Relaxed structures: NiO

Biaxial strain was applied to a sheet of NiO in its plane. Positive strain is tensile. Only the atoms relaxed in the strained cells.

A sheet of NiO, spin-polarized, relaxed in LDA (Quantum ESPRESSO):
2
Lattice="-1.8504 1.8504 0 -1.8504 -1.8504 0 0 0 13.5059" pbc="T T F"
Ni -0.925 -0.925 6.753
O -0.925 0.925 6.753

A sheet of NiO, -1.5% biaxial strain in its plane, spin-polarized, relaxed in PBEsol (VASP):
2
Lattice="-1.8583 1.8583 0 -1.8583 -1.8583 0 0 0 13.5059" pbc="T T F"
Ni -0.929 -0.929 6.753
O -0.929 0.929 6.753

A sheet of NiO, -1.5% biaxial strain in its plane, spin-polarized, relaxed in LDA (Quantum ESPRESSO) (doubtful):
2
Lattice="-1.8227 1.8227 0 -1.8227 -1.8227 0 0 0 13.5059" pbc="T T F"
Ni -0.911 -0.911 6.753
O -0.911 0.911 6.753

A sheet of NiO, -0.75% biaxial strain in its plane, spin-polarized, relaxed in PBEsol (VASP):
2
Lattice="-1.8725 1.8725 0 -1.8725 -1.8725 0 0 0 13.5059" pbc="T T F"
Ni -0.936 -0.936 6.753
O -0.936 0.936 6.753

A sheet of NiO, +0.75% biaxial strain in its plane, spin-polarized, relaxed in PBEsol (VASP):
2
Lattice="-1.9008 1.9008 0 -1.9008 -1.9008 0 0 0 13.5059" pbc="T T F"
Ni -0.95 -0.95 6.753
O -0.95 0.95 6.753

A sheet of NiO, +0.75% biaxial strain in its plane, spin-polarized, relaxed in LDA (Quantum ESPRESSO):
2
Lattice="-1.8644 1.8644 0 -1.8644 -1.8644 0 0 0 13.5059" pbc="T T F"
Ni -0.932 -0.932 6.753
O -0.932 0.932 6.753

A sheet of NiO, +0.75% biaxial strain in its plane, spin-polarized, relaxed in r2SCAN (GPAW):
2
Lattice="-1.9257 1.9257 0 -1.9257 -1.9257 0 0 0 13.5059" pbc="T T F"
Ni -0.963 -0.963 6.753
O -0.963 0.963 6.753

A sheet of NiO, +1.5% biaxial strain in its plane, spin-polarized, relaxed in PBEsol (VASP):
2
Lattice="-1.9149 1.9149 0 -1.9149 -1.9149 0 0 0 13.5059" pbc="T T F"
Ni -0.957 -0.957 6.753
O -0.957 0.957 6.753

A sheet of NiO, +1.5% biaxial strain in its plane, spin-polarized, relaxed in LDA (Quantum ESPRESSO):
2
Lattice="-1.8783 1.8783 0 -1.8783 -1.8783 0 0 0 13.5059" pbc="T T F"
Ni -0.939 -0.939 6.753
O -0.939 0.939 6.753
